Relaxed structures: Pd5In

In Pd5In, one Pd atom in 20 (next to 2 In and 10 Pd) was replaced by Zn, Ag or Au. All runs used one cell of 24 atoms, in which the atoms and the lattice relaxed.

Pd5In (R32), relaxed in r2SCAN+rVV10:
{"group": "R32", "cell": {"a": 4.81, "c": 13.832}, "sites": [["In", "3b", 0, 0, 0.5], ["Pd", "6c", 0, 0, 0.1671], ["Pd", "9d", 0, 0.6694, 0]]}

Zn substituting for Pd (next to 2 In and 10 Pd) in Pd5In (R32), 1 in 20, relaxed in r2SCAN:
24
Lattice="0 -5.5239 -4.586 -4.8341 2.8257 -4.6628 4.8341 2.8257 -4.6628" pbc="T T T"
Pd 0.003 0.13 -11.558
Pd -4.022 -1.326 -9.272
Pd 3.194 0.099 -9.302
Zn 0.875 1.477 -9.287
Pd -1.567 2.831 -9.335
Pd 0.804 4.219 -9.326
Pd -1.589 -2.687 -9.242
Pd 0.804 -1.266 -9.248
Pd -1.567 0.123 -9.239
Pd 2.412 -1.349 -6.953
Pd 2.37 1.433 -6.988
Pd -2.422 1.476 -6.959
Pd 0.003 2.823 -7.016
In -2.405 4.239 -6.994
In 2.404 4.239 -6.994
Pd -0.011 -2.721 -6.928
Pd -2.464 -1.306 -6.924
In -0.032 0.029 -6.883
Pd 3.246 2.815 -4.67
Pd 0.837 -1.349 -4.624
Pd -1.641 0.029 -4.609
Pd 0.812 1.454 -4.639
In -0.032 -2.727 -2.366
Pd -0.011 0.023 -2.32

Zn substituting for Pd (next to 2 In and 10 Pd) in Pd5In (R32), 1 in 20, relaxed in PBEsol:
24
Lattice="0 -5.4898 -4.5571 -4.7964 2.8003 -4.6238 4.7964 2.8003 -4.6238" pbc="T T T"
Pd 0.002 0.114 -11.471
Pd -1.565 2.802 -9.255
Pd -1.575 -2.682 -9.176
Pd -3.994 -1.328 -9.201
Pd 0.795 -1.28 -9.18
Pd -1.565 0.109 -9.173
Pd 3.171 0.089 -9.227
Zn 0.865 1.456 -9.214
Pd 0.795 4.191 -9.248
Pd 0.002 2.797 -6.958
Pd -0.009 -2.71 -6.876
Pd -2.437 -1.307 -6.879
Pd 2.394 -1.343 -6.902
Pd 2.359 1.418 -6.926
Pd -2.402 1.454 -6.902
In -2.388 4.2 -6.936
In 2.386 4.2 -6.936
In -0.027 0.025 -6.84
Pd 0.832 -1.345 -4.59
Pd -1.626 0.022 -4.578
Pd 0.803 1.439 -4.604
Pd 3.221 2.792 -4.629
In -0.027 -2.714 -2.341
Pd -0.009 0.02 -2.304

Zn substituting for Pd (next to 2 In and 10 Pd) in Pd5In (R32), 1 in 20, relaxed in r2SCAN+rVV10:
24
Lattice="0 -5.4987 -4.5657 -4.8109 2.8092 -4.6378 4.8109 2.8092 -4.6378" pbc="T T T"
Pd 0.002 0.124 -11.502
Pd -1.562 2.813 -9.285
Pd 0.8 4.196 -9.276
Pd -1.581 -2.68 -9.196
Pd -4.003 -1.324 -9.225
Pd 0.8 -1.267 -9.203
Pd -1.562 0.116 -9.194
Zn 0.868 1.464 -9.24
Pd 2.36 1.422 -6.952
Pd 0.002 2.805 -6.977
In -2.394 4.214 -6.957
In 2.393 4.214 -6.957
Pd -0.01 -2.71 -6.895
Pd -2.451 -1.303 -6.889
Pd 2.4 -1.345 -6.918
In -0.031 0.026 -6.851
Pd -2.411 1.465 -6.923
Pd -1.631 -2.715 -4.617
Pd 0.834 -1.345 -4.602
Pd -1.631 0.026 -4.586
Pd 0.808 1.444 -4.616
Pd 3.23 2.8 -4.645
In -0.031 -2.716 -2.352
Pd -0.01 0.021 -2.308

Ag substituting for Pd (next to 2 In and 10 Pd) in Pd5In (R32), 1 in 20, relaxed in r2SCAN:
24
Lattice="0 -5.5773 -4.6198 -4.8477 2.8134 -4.6495 4.8477 2.8134 -4.6495" pbc="T T T"
Pd -0.008 0.044 -11.604
Pd -1.602 -2.764 -9.266
Pd 0.803 -1.376 -9.264
Pd -1.622 0.043 -9.271
Ag 0.831 1.431 -9.284
Pd -2.431 -1.368 -6.97
Pd 2.427 -1.376 -6.962
Pd -2.421 1.425 -6.957
Pd -0.008 2.819 -6.964
In -2.422 4.22 -6.974
In 2.413 4.22 -6.974
Pd -0.001 -2.775 -6.946
In -0.013 0.001 -6.916
Pd 2.416 1.417 -6.949
Pd -4.045 1.426 -4.654
Pd 3.246 2.813 -4.653
Pd 0.807 -4.193 -4.633
Pd -1.61 -2.779 -4.644
Pd 0.832 -1.382 -4.635
Pd -1.61 0.015 -4.625
Pd 3.226 0.007 -4.648
Pd 0.807 1.429 -4.636
In -0.013 -2.764 -2.353
Pd -0.001 0.011 -2.324

Ag substituting for Pd (next to 2 In and 10 Pd) in Pd5In (R32), 1 in 20, relaxed in PBEsol:
24
Lattice="0 -5.5364 -4.5905 -4.8083 2.7873 -4.6135 4.8083 2.7873 -4.6135" pbc="T T T"
Pd -0.008 0.033 -11.518
Pd 0.795 -1.378 -9.2
Pd -1.613 0.036 -9.205
Ag 0.824 1.413 -9.215
Pd 0 -2.758 -6.896
Pd -2.408 -1.363 -6.922
Pd 2.406 -1.37 -6.914
In -0.01 0 -6.875
Pd -2.402 1.408 -6.904
Pd 2.4 1.402 -6.895
Pd -0.008 2.792 -6.913
In -2.403 4.181 -6.92
In 2.395 4.181 -6.92
Pd 0.798 -4.163 -4.601
Pd -1.597 -2.758 -4.61
Pd 0.825 -1.375 -4.602
Pd -1.597 0.009 -4.594
Pd 3.196 0.002 -4.612
Pd -4.014 1.416 -4.618
Pd 0.798 1.414 -4.603
Pd -1.587 2.787 -4.611
Pd 3.221 2.788 -4.616
In -0.01 -2.749 -2.329
Pd 0 0.009 -2.308

Ag substituting for Pd (next to 2 In and 10 Pd) in Pd5In (R32), 1 in 20, relaxed in r2SCAN+rVV10:
24
Lattice="0 -5.5457 -4.6006 -4.8214 2.7973 -4.63 4.8214 2.7973 -4.63" pbc="T T T"
Pd -0.008 0.045 -11.556
Pd -1.593 -2.749 -9.227
Pd 0.798 -1.37 -9.227
Pd -1.613 0.042 -9.233
Ag 0.826 1.423 -9.245
Pd -0.001 -2.758 -6.918
Pd -2.419 -1.36 -6.938
Pd 2.412 -1.368 -6.932
In -0.013 0.001 -6.891
Pd -2.409 1.417 -6.929
Pd 2.403 1.409 -6.923
Pd -0.008 2.802 -6.935
In -2.409 4.196 -6.945
In 2.4 4.196 -6.945
Pd 0.802 -4.168 -4.613
Pd -1.6 -2.762 -4.624
Pd 0.828 -1.374 -4.615
Pd -1.6 0.014 -4.607
Pd 3.208 0.007 -4.628
Pd -4.023 1.419 -4.633
Pd 0.802 1.419 -4.617
Pd 3.229 2.798 -4.634
In -0.013 -2.75 -2.34
Pd -0.001 0.01 -2.312

Au substituting for Pd (next to 2 In and 10 Pd) in Pd5In (R32), 1 in 20, relaxed in r2SCAN:
24
Lattice="0 -5.5788 -4.6272 -4.8468 2.8112 -4.6535 4.8468 2.8112 -4.6535" pbc="T T T"
Pd -0.006 0.039 -11.619
Pd -1.6 -2.767 -9.278
Pd 0.804 -1.385 -9.279
Pd -1.624 0.036 -9.283
Au 0.829 1.427 -9.294
Pd 0 -2.778 -6.955
Pd -2.43 -1.373 -6.98
Pd 2.423 -1.38 -6.969
Pd -2.424 1.424 -6.965
Pd 2.416 1.417 -6.954
Pd -0.006 2.816 -6.969
In -2.421 4.217 -6.98
In 2.418 4.217 -6.98
In -0.015 -0.002 -6.925
Pd 3.223 0.007 -4.651
Pd -4.043 1.429 -4.655
Pd 3.246 2.81 -4.656
Pd 0.806 -4.193 -4.64
Pd -1.609 -2.782 -4.648
Pd 0.831 -1.384 -4.64
Pd -1.609 0.014 -4.633
Pd 0.806 1.425 -4.641
In -0.015 -2.765 -2.356
Pd 0 0.01 -2.326

Au substituting for Pd (next to 2 In and 10 Pd) in Pd5In (R32), 1 in 20, relaxed in PBEsol:
24
Lattice="0 -5.5347 -4.5964 -4.8077 2.7873 -4.6204 4.8077 2.7873 -4.6204" pbc="T T T"
Pd -0.007 0.035 -11.536
Pd -1.586 -2.747 -9.215
Pd 0.796 -1.38 -9.215
Pd -1.613 0.035 -9.22
Au 0.824 1.414 -9.229
Pd 0 -2.757 -6.905
Pd -2.409 -1.364 -6.934
Pd 2.403 -1.37 -6.922
In -0.013 -0.001 -6.882
Pd -2.405 1.41 -6.915
Pd 2.399 1.404 -6.903
Pd -0.007 2.792 -6.922
In -2.402 4.181 -6.931
In 2.399 4.181 -6.931
Pd 0.798 -4.161 -4.608
Pd -1.597 -2.758 -4.615
Pd 0.826 -1.374 -4.608
Pd -1.597 0.01 -4.602
Pd 3.195 0.004 -4.617
Pd -4.011 1.42 -4.622
Pd 0.798 1.414 -4.608
Pd 3.222 2.787 -4.622
In -0.013 -2.746 -2.335
Pd 0 0.009 -2.311

Au substituting for Pd (next to 2 In and 10 Pd) in Pd5In (R32), 1 in 20, relaxed in r2SCAN+rVV10:
24
Lattice="0 -5.547 -4.6087 -4.82 2.7951 -4.6348 4.82 2.7951 -4.6348" pbc="T T T"
Pd -0.007 0.039 -11.573
Au 0.824 1.419 -9.256
Pd -1.591 -2.751 -9.241
Pd 0.8 -1.379 -9.243
Pd -1.615 0.036 -9.246
In -2.408 4.193 -6.952
In 2.405 4.193 -6.952
Pd -0.001 -2.762 -6.929
Pd -2.417 -1.365 -6.949
Pd 2.409 -1.372 -6.94
In -0.014 -0.002 -6.9
Pd -2.411 1.415 -6.939
Pd 2.403 1.408 -6.929
Pd -0.007 2.799 -6.94
Pd 0.802 -4.168 -4.621
Pd -1.599 -2.765 -4.628
Pd 0.826 -1.376 -4.622
Pd -1.599 0.014 -4.615
Pd 3.205 0.008 -4.632
Pd -4.02 1.422 -4.635
Pd 0.802 1.416 -4.623
Pd 3.229 2.795 -4.637
In -0.014 -2.75 -2.344
Pd -0.001 0.01 -2.314
